Relaxed structures: KNaSn2Cl6

One point defect at a time was put into KNaSn2Cl6: Cl vacancy (site 1 of 2); Sn vacancy (3-fold site); Na-on-Sn antisite (6-fold site). The perfect cell has 30 atoms. Its lattice was held, and the atoms relaxed.

KNaSn2Cl6 (R3), relaxed in r2SCAN+D3(BJ)-ATM:
{"group": "R3", "cell": {"a": 7.66, "c": 18.065}, "sites": [["Cl", "9b", 0.0213, 0.7482, 0.3744], ["Cl", "9b", 0.0735, 0.3749, 0.5463], ["K", "3a", 0, 0, 0.0111], ["Na", "3a", 0, 0, 0.4887], ["Sn", "3a", 0, 0, 0.2839], ["Sn", "3a", 0, 0, 0.794]]}

KNaSn2Cl6 (R3), relaxed in HSE06:
{"group": "R3", "cell": {"a": 7.715, "c": 20.189}, "sites": [["Cl", "9b", 0.0029, 0.7399, 0.3776], ["Cl", "9b", 0.0832, 0.3749, 0.5422], ["K", "3a", 0, 0, 0.995], ["Na", "3a", 0, 0, 0.4843], ["Sn", "3a", 0, 0, 0.2996], ["Sn", "3a", 0, 0, 0.8016]]}

A neutral Cl vacancy (site 1 of 2) in KNaSn2Cl6 (R3), 30-atom cell, spin-polarized, relaxed in r2SCAN:
29
Lattice="-7.694 0 0 -3.847 -6.6632 0 0 0 18.9029" pbc="T T T"
Sn -7.664 -4.414 0.652
Cl -1.318 -1.718 2.272
Cl -5.575 -0.409 2.349
Cl -4.592 -4.794 2.4
Na -3.809 -2.331 3.521
Sn -7.668 -0.144 3.832
Cl -5.834 -2.356 5.645
Cl -2.841 -4.24 5.69
Cl -2.719 -0.723 5.674
K -7.631 -4.671 6.585
Sn -3.819 -2.448 7.24
Cl -8.616 -2.755 8.915
Cl -5.572 -4.725 8.98
Cl -8.659 -6.448 9.097
Na -7.522 -0.035 9.652
Sn -7.672 -4.489 10.574
Cl -2.955 -4.775 11.624
Cl -7.027 -1.645 11.823
K -3.935 -1.889 12.104
Sn -4.345 -6.355 13.221
Cl -5.268 -3.576 14.543
Cl -1.78 -2.479 14.595
Cl -4.401 -0.037 14.594
Na -7.683 -4.272 15.87
Sn -3.829 -2.05 16.081
Cl -6.683 -6.147 17.931
Cl -9.68 -4.304 17.982
Cl -6.583 -2.68 18.024
K -11.501 -6.615 18.842

A neutral Cl vacancy (site 1 of 2) in KNaSn2Cl6 (R3), 30-atom cell, spin-polarized, relaxed in PBEsol:
29
Lattice="-7.4666 0 0 -3.7333 -6.4662 0 0 0 18.7013" pbc="T T T"
Sn -7.492 -4.286 0.747
Cl -1.141 -1.887 2.238
Cl -5.296 -0.172 2.295
Cl -4.717 -4.68 2.399
Na -3.694 -2.268 3.451
Sn -7.406 -0.137 3.871
Cl -2.812 -4.254 5.565
Cl -5.686 -2.102 5.569
Cl -2.433 -0.719 5.554
K -7.352 -4.536 6.447
Sn -3.643 -2.371 7.218
Cl -8.444 -2.703 8.715
Cl -5.261 -4.442 8.815
Cl -8.233 -6.448 8.965
Na -7.233 -0.09 9.425
Sn -7.365 -4.346 10.498
Cl -2.711 -4.64 11.457
Cl -6.9 -1.734 11.618
K -3.844 -1.819 12.056
Sn -4.277 -6.09 13.057
Cl -5.072 -3.659 14.376
Cl -1.676 -2.102 14.54
Cl -4.623 -0.046 14.524
Na -7.527 -4.129 15.724
Sn -3.784 -1.938 16.069
Cl -6.614 -6.103 17.693
Cl -9.506 -4.02 17.83
Cl -6.288 -2.621 17.843
K -3.745 -6.418 18.661

A neutral Cl vacancy (site 1 of 2) in KNaSn2Cl6 (R3), 30-atom cell, spin-polarized, relaxed in r2SCAN+D3(BJ)-ATM:
29
Lattice="-7.6603 0 0 -3.8302 -6.634 0 0 0 18.0645" pbc="T T T"
Sn -7.654 -4.388 0.764
Cl -1.311 -1.731 2.115
Cl -5.534 -0.354 2.209
Cl -4.622 -4.77 2.26
Na -3.803 -2.315 3.326
Sn -7.64 -0.141 3.699
Cl -5.819 -2.29 5.435
Cl -2.876 -4.285 5.488
Cl -2.648 -0.766 5.463
K -7.589 -4.669 6.214
Sn -3.806 -2.457 7.05
Cl -8.61 -2.768 8.519
Cl -5.532 -4.678 8.603
Cl -8.557 -6.462 8.723
Na -7.463 -0.044 9.108
Sn -7.644 -4.446 10.244
Cl -2.874 -4.76 11.114
Cl -6.98 -1.643 11.288
K -3.894 -1.877 11.381
Sn -4.316 -6.319 12.719
Cl -5.265 -3.566 13.844
Cl -1.768 -2.452 13.914
Cl -4.394 -0.019 13.86
Na -7.665 -4.253 15.162
Sn -3.834 -2.016 15.392
Cl -6.732 -6.155 17.175
Cl -9.659 -4.203 17.231
Cl -6.496 -2.704 17.283
K -3.801 -6.581 17.853

A neutral Sn vacancy (3-fold site) in KNaSn2Cl6 (R3), 30-atom cell, relaxed in r2SCAN:
29
Lattice="-7.694 0 0 -3.847 -6.6632 0 0 0 18.9029" pbc="T T T"
Sn -7.694 -4.442 0.681
Cl -9.303 -6.634 2.762
Cl -4.991 -4.739 2.762
Cl -8.788 -1.953 2.762
Na -3.847 -2.221 3.671
Sn 0 0 4.112
K -7.694 -4.442 4.685
Cl -2.883 -4.016 5.766
Cl -5.884 -2.158 5.766
Cl -2.774 -0.489 5.766
Sn -3.847 -2.221 7.319
Cl -8.895 -6.081 8.747
Cl -5.674 -4.663 8.747
Cl -8.513 -2.582 8.747
Na 0 0 9.976
Sn -7.694 -4.442 10.145
Cl -6.616 -6.164 11.55
Cl -9.724 -4.515 11.55
Cl -6.742 -2.648 11.55
K -3.847 -2.221 12.74
Cl -4.931 -4.011 15.152
Cl -1.755 -2.265 15.152
Cl -4.855 -0.387 15.152
Na -7.694 -4.442 15.969
K 0 0 16.529
Sn -3.847 -2.221 16.721
Cl -6.521 -6.13 18.036
Cl -9.742 -4.614 18.036
Cl -6.819 -2.583 18.036

A neutral Sn vacancy (3-fold site) in KNaSn2Cl6 (R3), 30-atom cell, relaxed in PBEsol:
29
Lattice="-7.4666 0 0 -3.7333 -6.4662 0 0 0 18.7013" pbc="T T T"
Sn -7.467 -4.311 0.806
Cl -8.911 -6.337 2.713
Cl -4.99 -4.548 2.713
Cl -8.499 -2.047 2.713
Na -3.733 -2.155 3.577
Sn 0 0 4.035
K -7.467 -4.311 4.842
Cl -2.944 -4.038 5.707
Cl -5.758 -1.898 5.707
Cl -2.498 -0.531 5.707
Sn -3.733 -2.155 7.29
Cl -8.614 -5.968 8.534
Cl -5.458 -4.476 8.534
Cl -8.328 -2.489 8.534
Na 0 0 9.886
Sn -7.467 -4.311 9.961
Cl -6.331 -5.999 11.337
Cl -9.496 -4.45 11.337
Cl -6.572 -2.483 11.337
K -3.733 -2.155 12.696
Cl -4.821 -3.949 14.965
Cl -1.636 -2.201 14.965
Cl -4.743 -0.316 14.965
Na -7.467 -4.311 15.88
K 0 0 16.414
Sn -3.733 -2.155 16.586
Cl -6.392 -6.087 17.924
Cl -9.542 -4.354 17.924
Cl -6.466 -2.492 17.924

A neutral Sn vacancy (3-fold site) in KNaSn2Cl6 (R3), 30-atom cell, relaxed in r2SCAN+D3(BJ)-ATM:
29
Lattice="-7.6603 0 0 -3.8302 -6.634 0 0 0 18.0645" pbc="T T T"
Sn -7.66 -4.423 0.718
Cl -9.25 -6.632 2.577
Cl -4.952 -4.695 2.577
Cl -8.778 -1.941 2.577
Na -3.83 -2.211 3.451
Sn 0 0 3.925
K -7.66 -4.423 4.598
Cl -2.912 -4.024 5.556
Cl -5.859 -2.101 5.556
Cl -2.72 -0.51 5.556
Sn -3.83 -2.211 7.112
Cl -8.857 -6.056 8.32
Cl -5.647 -4.643 8.32
Cl -8.476 -2.569 8.32
Na 0 0 9.61
Sn -7.66 -4.423 9.729
Cl -6.527 -6.103 11.13
Cl -9.683 -4.564 11.13
Cl -6.771 -2.601 11.13
K -3.83 -2.211 12.069
Cl -4.896 -4.016 14.399
Cl -1.735 -2.232 14.399
Cl -4.86 -0.386 14.399
Na -7.66 -4.423 15.161
K 0 0 15.778
Sn -3.83 -2.211 15.985
Cl -6.51 -6.131 17.238
Cl -9.715 -4.565 17.238
Cl -6.756 -2.572 17.238

A neutral Sn vacancy (3-fold site) in KNaSn2Cl6 (R3), 30-atom cell, relaxed in HSE06:
29
Lattice="-7.7149 0 0 -3.8575 -6.6813 0 0 0 20.1887" pbc="T T T"
Sn -7.715 -4.454 0.558
Cl -9.34 -6.654 2.985
Cl -4.998 -4.762 2.985
Cl -8.807 -1.947 2.985
Na -3.857 -2.227 3.946
Sn 0 0 4.327
K -7.715 -4.454 4.837
Cl -2.847 -4 6.066
Cl -5.899 -2.216 6.066
Cl -2.827 -0.465 6.066
Sn -3.857 -2.227 7.605
Cl -8.872 -6.127 9.556
Cl -5.688 -4.62 9.556
Cl -8.585 -2.616 9.556
Na 0 0 10.716
Sn -7.715 -4.454 10.93
Cl -6.643 -6.172 12.345
Cl -9.738 -4.523 12.345
Cl -6.763 -2.667 12.345
K -3.857 -2.227 13.643
Cl -4.959 -4.008 16.226
Cl -1.765 -2.291 16.226
Cl -4.849 -0.383 16.226
Na -7.715 -4.454 17.1
K 0 0 17.637
Sn -3.857 -2.227 17.766
Cl -6.546 -6.135 19.208
Cl -9.755 -4.626 19.208
Cl -6.844 -2.602 19.208

A neutral Na-on-Sn antisite (6-fold site) in KNaSn2Cl6 (R3), 30-atom cell, spin-polarized, relaxed in r2SCAN:
30
Lattice="-7.694 0 0 -3.847 -6.6632 0 0 0 18.9029" pbc="T T T"
K 0 0 0.555
Sn -7.694 -4.442 1.141
Cl -9.026 -6.271 2.629
Cl -5.444 -4.681 2.629
Cl -8.612 -2.374 2.629
Na -3.847 -2.221 3.32
Na 0 0 4.379
K -7.694 -4.442 5.411
Cl -3.146 -4.134 5.398
Cl -5.854 -1.872 5.398
Cl -2.541 -0.657 5.398
Sn -3.847 -2.221 7.006
Cl -9.02 -6.06 8.177
Cl -5.63 -4.782 8.177
Cl -8.432 -2.485 8.177
Na 0 0 9.371
Sn -7.694 -4.442 9.677
Cl -2.92 -4.868 11.483
Cl -6.603 -1.7 11.483
Cl -2.018 -0.095 11.483
K -3.847 -2.221 12.72
Sn 0 0 13.051
Cl -5.185 -3.861 15.071
Cl -1.758 -2.56 15.071
Cl -4.598 -0.243 15.071
Na -7.694 -4.442 16.334
Sn -3.847 -2.221 16.567
Cl -6.772 -6.271 18.455
Cl -9.739 -4.327 18.455
Cl -6.572 -2.729 18.455

A neutral Na-on-Sn antisite (6-fold site) in KNaSn2Cl6 (R3), 30-atom cell, spin-polarized, relaxed in PBEsol:
30
Lattice="-7.4666 0 0 -3.7333 -6.4662 0 0 0 18.7013" pbc="T T T"
K 0 0 0.223
Sn -7.467 -4.311 1.007
Cl -8.805 -6.099 2.396
Cl -5.249 -4.576 2.396
Cl -8.345 -2.257 2.396
Na -3.733 -2.155 3.273
Na 0 0 4.169
Cl -3.025 -4.057 5.294
Cl -5.734 -1.818 5.294
Cl -2.441 -0.591 5.294
K -7.467 -4.311 5.775
Sn -3.733 -2.155 6.968
Cl -8.65 -6.06 8.296
Cl -5.36 -4.461 8.296
Cl -8.39 -2.412 8.296
Na 0 0 9.483
Sn -7.467 -4.311 9.867
Cl -5.762 -6.276 11.57
Cl -10.021 -4.805 11.57
Cl -6.617 -1.852 11.57
K -3.733 -2.155 12.509
Sn 0 0 13.225
Cl -4.821 -4.004 14.854
Cl -1.589 -2.174 14.854
Cl -4.79 -0.289 14.854
Na -7.467 -4.311 15.945
Sn -3.733 -2.155 16.424
Cl -6.728 -6.291 18.017
Cl -9.551 -3.96 18.017
Cl -6.121 -2.681 18.017

A neutral Na-on-Sn antisite (6-fold site) in KNaSn2Cl6 (R3), 30-atom cell, spin-polarized, relaxed in r2SCAN+D3(BJ)-ATM:
30
Lattice="-7.6603 0 0 -3.8302 -6.634 0 0 0 18.0645" pbc="T T T"
K 0 0 0.446
Sn -7.66 -4.423 1.016
Cl -8.973 -6.252 2.473
Cl -5.42 -4.645 2.473
Cl -8.588 -2.371 2.473
Na -3.83 -2.211 3.153
Na 0 0 4.266
K -7.66 -4.423 5.237
Cl -3.12 -4.117 5.192
Cl -5.835 -1.874 5.192
Cl -2.535 -0.643 5.192
Sn -3.83 -2.211 6.817
Cl -8.954 -6.081 7.904
Cl -5.578 -4.714 7.904
Cl -8.45 -2.474 7.904
Na 0 0 9.07
Sn -7.66 -4.423 9.428
Cl -5.842 -6.536 11.147
Cl -10.399 -4.941 11.147
Cl -6.739 -1.792 11.147
K -3.83 -2.211 11.893
Sn 0 0 12.762
Cl -5.112 -3.897 14.257
Cl -1.729 -2.479 14.257
Cl -4.649 -0.258 14.257
Na -7.66 -4.423 15.388
Sn -3.83 -2.211 15.776
Cl -6.71 -6.243 17.479
Cl -9.712 -4.335 17.479
Cl -6.559 -2.69 17.479

A neutral Na-on-Sn antisite (6-fold site) in KNaSn2Cl6 (R3), 30-atom cell, spin-polarized, relaxed in HSE06:
30
Lattice="-7.7149 0 0 -3.8575 -6.6813 0 0 0 20.1887" pbc="T T T"
K 0 0 0.721
Sn -7.715 -4.454 1.277
Cl -9.039 -6.29 2.815
Cl -5.464 -4.683 2.815
Cl -8.643 -2.39 2.815
Na -3.857 -2.227 3.528
Na 0 0 4.55
K -7.715 -4.454 5.59
Cl -3.16 -4.146 5.678
Cl -5.868 -1.872 5.678
Cl -2.545 -0.664 5.678
Sn -3.857 -2.227 7.265
Cl -9.075 -6.049 8.678
Cl -5.654 -4.835 8.678
Cl -8.416 -2.479 8.678
Na 0 0 9.932
Sn -7.715 -4.454 10.13
Cl -3.151 -4.775 12.135
Cl -6.417 -1.565 12.135
Cl -2.004 -0.342 12.135
Sn 0 0 13.629
K -3.857 -2.227 13.847
Cl -5.32 -3.726 16.289
Cl -1.828 -2.744 16.289
Cl -4.424 -0.211 16.289
Na -7.715 -4.454 17.699
Sn -3.857 -2.227 17.766
Cl -6.792 -6.267 19.905
Cl -9.746 -4.347 19.905
Cl -6.606 -2.749 19.905
